Relaxed structures: Ba5Al5Si

One point defect at a time was put into Ba5Al5Si: Al vacancy (3-fold site); Ba vacancy (16-fold site). The perfect cell has 44 atoms. Its lattice was held, and the atoms relaxed.

Ba5Al5Si (P-6m2), relaxed in r2SCAN:
{"group": "P-6m2", "cell": {"a": 5.986, "c": 11.126}, "sites": [["Al", "2i", "2/3", "1/3", 0.3233], ["Al", "3k", 0.3122, 0.1561, 0.5], ["Ba", "1e", "2/3", "1/3", 0], ["Ba", "2g", 0, 0, 0.1973], ["Ba", "2h", "1/3", "2/3", 0.3211], ["Si", "1c", "1/3", "2/3", 0]]}

Ba5Al5Si (P-6m2), relaxed in r2SCAN+D4+SOC:
{"group": "P-6m2", "cell": {"a": 5.965, "c": 11.082}, "sites": [["Al", "2h", "1/3", "2/3", 0.3226], ["Al", "3k", 0.1562, 0.3123, 0.5], ["Ba", "1c", "1/3", "2/3", 0], ["Ba", "2g", 0, 0, 0.1969], ["Ba", "2i", "2/3", "1/3", 0.3207], ["Si", "1e", "2/3", "1/3", 0]]}

A neutral Al vacancy (3-fold site) in Ba5Al5Si (P-6m2), 44-atom cell, relaxed in r2SCAN:
{"group": "P3m1", "cell": {"a": 11.973, "c": 11.126}, "sites": [["Al", "1a", 0, 0, 0.3162], ["Al", "3d", 0.0005, 0.5003, 0.674], ["Al", "3d", 0.0009, 0.5004, 0.3266], ["Al", "3d", 0.084, 0.168, 0.5003], ["Al", "3d", 0.5895, 0.1791, 0.5008], ["Al", "6e", 0.0875, 0.4051, 0.5007], ["Ba", "1a", 0, 0, 0.9932], ["Ba", "1b", "1/3", "2/3", 0.316], ["Ba", "1b", "1/3", "2/3", 0.6614], ["Ba", "1c", "2/3", "1/3", 0.2037], ["Ba", "1c", "2/3", "1/3", 0.7956], ["Ba", "3d", 0.1652, 0.3304, 0.1985], ["Ba", "3d", 0.183, 0.3661, 0.8097], ["Ba", "3d", 0.3282, 0.1641, 0.6832], ["Ba", "3d", 0.3312, 0.1656, 0.3226], ["Ba", "3d", 0.504, 0.008, 0.0015], ["Si", "1b", "1/3", "2/3", 0.9802], ["Si", "3d", 0.3293, 0.1647, 0.9986]]}

A neutral Al vacancy (3-fold site) in Ba5Al5Si (P-6m2), 44-atom cell, relaxed in PBEsol:
{"group": "P3m1", "cell": {"a": 11.797, "c": 10.905}, "sites": [["Al", "1a", 0, 0, 0.3089], ["Al", "3d", 0, 0.5, 0.6807], ["Al", "3d", 0.0008, 0.5004, 0.3205], ["Al", "3d", 0.0836, 0.1672, 0.4999], ["Al", "3d", 0.5889, 0.1779, 0.5011], ["Al", "6e", 0.0871, 0.4063, 0.5011], ["Ba", "1a", 0, 0, 0.9861], ["Ba", "1b", "1/3", "2/3", 0.314], ["Ba", "1b", "1/3", "2/3", 0.6616], ["Ba", "1c", "2/3", "1/3", 0.1998], ["Ba", "1c", "2/3", "1/3", 0.7977], ["Ba", "3d", 0.1643, 0.3287, 0.1974], ["Ba", "3d", 0.1849, 0.3697, 0.8118], ["Ba", "3d", 0.327, 0.1635, 0.6844], ["Ba", "3d", 0.3317, 0.1658, 0.3229], ["Ba", "3d", 0.5039, 0.0078, 0.002], ["Si", "1b", "1/3", "2/3", 0.9779], ["Si", "3d", 0.3309, 0.1655, 0.0013]]}

A neutral Al vacancy (3-fold site) in Ba5Al5Si (P-6m2), 44-atom cell, relaxed in r2SCAN+D4+SOC:
{"group": "P3m1", "cell": {"a": 11.93, "c": 11.082}, "sites": [["Al", "1a", 0, 0, 0.6842], ["Al", "3d", 0.1679, 0.0839, 0.4992], ["Al", "3d", 0.1789, 0.5894, 0.4991], ["Al", "3d", 0.5002, 0.0005, 0.3251], ["Al", "3d", 0.5004, 0.0007, 0.6743], ["Al", "6e", 0.4055, 0.0875, 0.4993], ["Ba", "1a", 0, 0, 0.0078], ["Ba", "1b", "1/3", "2/3", 0.204], ["Ba", "1b", "1/3", "2/3", 0.7965], ["Ba", "1c", "2/3", "1/3", 0.3375], ["Ba", "1c", "2/3", "1/3", 0.6842], ["Ba", "3d", 0.0081, 0.504, 0.9985], ["Ba", "3d", 0.1641, 0.3282, 0.3165], ["Ba", "3d", 0.1656, 0.3311, 0.6778], ["Ba", "3d", 0.3305, 0.1652, 0.8024], ["Ba", "3d", 0.365, 0.1825, 0.1902], ["Si", "1c", "2/3", "1/3", 0.0186], ["Si", "3d", 0.1646, 0.3291, 0.0013]]}

A neutral Ba vacancy (16-fold site) in Ba5Al5Si (P-6m2), 44-atom cell, relaxed in r2SCAN:
{"group": "P3m1", "cell": {"a": 11.973, "c": 11.126}, "sites": [["Al", "1c", "2/3", "1/3", 0.3317], ["Al", "1c", "2/3", "1/3", 0.6796], ["Al", "3d", 0.1637, 0.3273, 0.6687], ["Al", "3d", 0.1666, 0.3333, 0.3206], ["Al", "3d", 0.2555, 0.511, 0.4973], ["Al", "3d", 0.488, 0.244, 0.5056], ["Al", "6e", 0.2562, 0.0121, 0.496], ["Ba", "1a", 0, 0, 0.3119], ["Ba", "1a", 0, 0, 0.6718], ["Ba", "1b", "1/3", "2/3", 0.1917], ["Ba", "1c", "2/3", "1/3", 0], ["Ba", "3d", 0.0222, 0.5111, 0.6946], ["Ba", "3d", 0.1748, 0.3496, 0.9924], ["Ba", "3d", 0.3261, 0.1631, 0.8003], ["Ba", "3d", 0.341, 0.1705, 0.1898], ["Ba", "3d", 0.5002, 0.0003, 0.3271], ["Si", "1a", 0, 0, 0.9935], ["Si", "3d", 0.5058, 0.0117, 0.0174]]}

A neutral Ba vacancy (16-fold site) in Ba5Al5Si (P-6m2), 44-atom cell, relaxed in PBEsol:
{"group": "P3m1", "cell": {"a": 11.797, "c": 10.905}, "sites": [["Al", "1a", 0, 0, 0.3244], ["Al", "1a", 0, 0, 0.6868], ["Al", "3d", 0.0062, 0.5031, 0.6742], ["Al", "3d", 0.0884, 0.1768, 0.506], ["Al", "3d", 0.5001, 0.0001, 0.3141], ["Al", "3d", 0.5884, 0.1767, 0.4973], ["Al", "6e", 0.0887, 0.4107, 0.4956], ["Ba", "1a", 0, 0, 0.0005], ["Ba", "1b", "1/3", "2/3", 0.3117], ["Ba", "1b", "1/3", "2/3", 0.6707], ["Ba", "1c", "2/3", "1/3", 0.1911], ["Ba", "3d", 0.1625, 0.325, 0.1903], ["Ba", "3d", 0.1712, 0.3424, 0.8009], ["Ba", "3d", 0.3327, 0.1664, 0.3279], ["Ba", "3d", 0.3525, 0.1762, 0.693], ["Ba", "3d", 0.5084, 0.0168, 0.9921], ["Si", "1b", "1/3", "2/3", 0.9923], ["Si", "3d", 0.3224, 0.1612, 0.0197]]}

A neutral Ba vacancy (16-fold site) in Ba5Al5Si (P-6m2), 44-atom cell, relaxed in r2SCAN+D4+SOC:
{"group": "P3m1", "cell": {"a": 11.93, "c": 11.082}, "sites": [["Al", "1a", 0, 0, 0.3194], ["Al", "1a", 0, 0, 0.6695], ["Al", "3d", 0.1775, 0.5888, 0.5027], ["Al", "3d", 0.1782, 0.0891, 0.4945], ["Al", "3d", 0.5, 0, 0.6802], ["Al", "3d", 0.503, 0.006, 0.3305], ["Al", "6e", 0.4104, 0.089, 0.5039], ["Ba", "1a", 0, 0, 0.9997], ["Ba", "1b", "1/3", "2/3", 0.8092], ["Ba", "1c", "2/3", "1/3", 0.3275], ["Ba", "1c", "2/3", "1/3", 0.6877], ["Ba", "3d", 0.0164, 0.5082, 0.0078], ["Ba", "3d", 0.1665, 0.333, 0.6733], ["Ba", "3d", 0.1776, 0.3553, 0.3053], ["Ba", "3d", 0.3263, 0.1631, 0.8102], ["Ba", "3d", 0.3398, 0.1699, 0.1993], ["Si", "1c", "2/3", "1/3", 0.0059], ["Si", "3d", 0.1609, 0.3217, 0.983]]}
